Relaxed structures: Mn2IrNi3Ga2

In Mn2IrNi3Ga2, every Mn atom was replaced by Co or Re. Each began in the structure of Mn2IrNi3Ga2, and the atoms and the lattice relaxed within its symmetry.

Mn2IrNi3Ga2 (P-4m2), spin-polarized, relaxed in LDA (our DFT code):
{"group": "P-4m2", "cell": {"a": 3.754, "c": 6.655}, "sites": [["Ga", "2g", 0, 0.5, 0.7617], ["Ir", "1d", 0, 0, 0.5], ["Mn", "2g", 0, 0.5, 0.2429], ["Ni", "1a", 0, 0, 0], ["Ni", "1b", 0.5, 0.5, 0], ["Ni", "1c", 0.5, 0.5, 0.5]]}

Mn2IrNi3Ga2 (P-4m2), spin-polarized, relaxed in BEEF-vdW (VASP):
{"group": "P-4m2", "cell": {"a": 3.945, "c": 6.636}, "sites": [["Ga", "2g", 0, 0.5, 0.759], ["Ir", "1d", 0, 0, 0.5], ["Mn", "2g", 0, 0.5, 0.243], ["Ni", "1a", 0, 0, 0], ["Ni", "1b", 0.5, 0.5, 0], ["Ni", "1c", 0.5, 0.5, 0.5]]}

Mn2IrNi3Ga2 (P-4m2), spin-polarized, relaxed in r2SCAN (our DFT code):
{"group": "P-4m2", "cell": {"a": 3.954, "c": 6.423}, "sites": [["Ga", "2g", 0, 0.5, 0.7573], ["Ir", "1d", 0, 0, 0.5], ["Mn", "2g", 0, 0.5, 0.241], ["Ni", "1a", 0, 0, 0], ["Ni", "1b", 0.5, 0.5, 0], ["Ni", "1c", 0.5, 0.5, 0.5]]}

Co2IrNi3Ga2 (P-4m2), spin-polarized, relaxed in LDA (our DFT code):
{"group": "P-4m2", "cell": {"a": 3.609, "c": 6.902}, "sites": [["Co", "2g", 0, 0.5, 0.2463], ["Ga", "2g", 0, 0.5, 0.7631], ["Ir", "1d", 0, 0, 0.5], ["Ni", "1a", 0, 0, 0], ["Ni", "1b", 0.5, 0.5, 0], ["Ni", "1c", 0.5, 0.5, 0.5]]}

Co2IrNi3Ga2 (P-4m2), spin-polarized, relaxed in BEEF-vdW (VASP):
{"group": "P-4m2", "cell": {"a": 3.719, "c": 7.089}, "sites": [["Co", "2g", 0, 0.5, 0.2466], ["Ga", "2g", 0, 0.5, 0.7598], ["Ir", "1d", 0, 0, 0.5], ["Ni", "1a", 0, 0, 0], ["Ni", "1b", 0.5, 0.5, 0], ["Ni", "1c", 0.5, 0.5, 0.5]]}

Re2IrNi3Ga2 (P-4m2), relaxed in LDA (our DFT code):
{"group": "P-4m2", "cell": {"a": 3.706, "c": 7.23}, "sites": [["Ga", "2g", 0, 0.5, 0.7694], ["Ir", "1d", 0, 0, 0.5], ["Ni", "1a", 0, 0, 0], ["Ni", "1b", 0.5, 0.5, 0], ["Ni", "1c", 0.5, 0.5, 0.5], ["Re", "2g", 0, 0.5, 0.2455]]}

Re2IrNi3Ga2 (P-4m2), relaxed in BEEF-vdW (VASP):
{"group": "P-4m2", "cell": {"a": 3.79, "c": 7.398}, "sites": [["Ga", "2g", 0, 0.5, 0.7672], ["Ir", "1d", 0, 0, 0.5], ["Ni", "1a", 0, 0, 0], ["Ni", "1b", 0.5, 0.5, 0], ["Ni", "1c", 0.5, 0.5, 0.5], ["Re", "2g", 0, 0.5, 0.2462]]}

Re2IrNi3Ga2 (P-4m2), relaxed in r2SCAN (our DFT code):
{"group": "P-4m2", "cell": {"a": 3.749, "c": 7.298}, "sites": [["Ga", "2g", 0, 0.5, 0.7682], ["Ir", "1d", 0, 0, 0.5], ["Ni", "1a", 0, 0, 0], ["Ni", "1b", 0.5, 0.5, 0], ["Ni", "1c", 0.5, 0.5, 0.5], ["Re", "2g", 0, 0.5, 0.2451]]}

Re2IrNi3Ga2 (P-4m2), held on the lattice of Mn2IrNi3Ga2, relaxed in PBEsol (VASP):
{"group": "P-4m2", "cell": {"a": 3.826, "c": 6.65}, "sites": [["Ga", "2g", 0, 0.5, 0.7686], ["Ir", "1d", 0, 0, 0.5], ["Ni", "1a", 0, 0, 0], ["Ni", "1b", 0.5, 0.5, 0], ["Ni", "1c", 0.5, 0.5, 0.5], ["Re", "2g", 0, 0.5, 0.2408]]}

Re2IrNi3Ga2 (P-4m2), held on the lattice of Mn2IrNi3Ga2, relaxed in LDA (our DFT code):
{"group": "P-4m2", "cell": {"a": 3.754, "c": 6.656}, "sites": [["Ga", "2g", 0, 0.5, 0.7691], ["Ir", "1d", 0, 0, 0.5], ["Ni", "1a", 0, 0, 0], ["Ni", "1b", 0.5, 0.5, 0], ["Ni", "1c", 0.5, 0.5, 0.5], ["Re", "2g", 0, 0.5, 0.2406]]}

Re2IrNi3Ga2 (P-4m2), held on the lattice of Mn2IrNi3Ga2, relaxed in BEEF-vdW (VASP):
{"group": "P-4m2", "cell": {"a": 3.945, "c": 6.637}, "sites": [["Ga", "2g", 0, 0.5, 0.7679], ["Ir", "1d", 0, 0, 0.5], ["Ni", "1a", 0, 0, 0], ["Ni", "1b", 0.5, 0.5, 0], ["Ni", "1c", 0.5, 0.5, 0.5], ["Re", "2g", 0, 0.5, 0.2414]]}

Re2IrNi3Ga2 (P-4m2), held on the lattice of Mn2IrNi3Ga2, relaxed in r2SCAN (our DFT code):
{"group": "P-4m2", "cell": {"a": 3.955, "c": 6.421}, "sites": [["Ga", "2g", 0, 0.5, 0.7693], ["Ir", "1d", 0, 0, 0.5], ["Ni", "1a", 0, 0, 0], ["Ni", "1b", 0.5, 0.5, 0], ["Ni", "1c", 0.5, 0.5, 0.5], ["Re", "2g", 0, 0.5, 0.2397]]}
